Relaxed structures: Mg3N2

In Mg3N2, every Mg atom was replaced by Be or Ca. Each began in the structure of Mg3N2, and the atoms and the lattice relaxed within its symmetry.

Mg3N2 (P63/mmc), relaxed in SCAN (VASP):
{"group": "P6_3/mmc", "cell": {"a": 3.448, "c": 12.038}, "sites": [["Mg", "2b", 0, 0, 0.25], ["Mg", "4f", "1/3", "2/3", 0.0794], ["N", "2a", 0, 0, 0], ["N", "2c", "1/3", "2/3", 0.25]]}

Be3N2 (P63/mmc), relaxed in r2SCAN (VASP):
{"group": "P6_3/mmc", "cell": {"a": 2.84, "c": 9.741}, "sites": [["Be", "2b", 0, 0, 0.25], ["Be", "4f", "1/3", "2/3", 0.0784], ["N", "2a", 0, 0, 0], ["N", "2c", "1/3", "2/3", 0.25]]}

Be3N2 (P63/mmc), relaxed in PBEsol (VASP):
{"group": "P6_3/mmc", "cell": {"a": 2.84, "c": 9.719}, "sites": [["Be", "2b", 0, 0, 0.25], ["Be", "4f", "1/3", "2/3", 0.0783], ["N", "2a", 0, 0, 0], ["N", "2c", "1/3", "2/3", 0.25]]}

Be3N2 (P63/mmc), relaxed in SCAN (VASP):
{"group": "P6_3/mmc", "cell": {"a": 2.834, "c": 9.715}, "sites": [["Be", "2b", 0, 0, 0.25], ["Be", "4f", "1/3", "2/3", 0.0783], ["N", "2a", 0, 0, 0], ["N", "2c", "1/3", "2/3", 0.25]]}

Ca3N2 (P63/mmc), relaxed in r2SCAN (VASP):
{"group": "P6_3/mmc", "cell": {"a": 3.996, "c": 13.825}, "sites": [["Ca", "2b", 0, 0, 0.25], ["Ca", "4f", "1/3", "2/3", 0.0788], ["N", "2a", 0, 0, 0], ["N", "2c", "1/3", "2/3", 0.25]]}
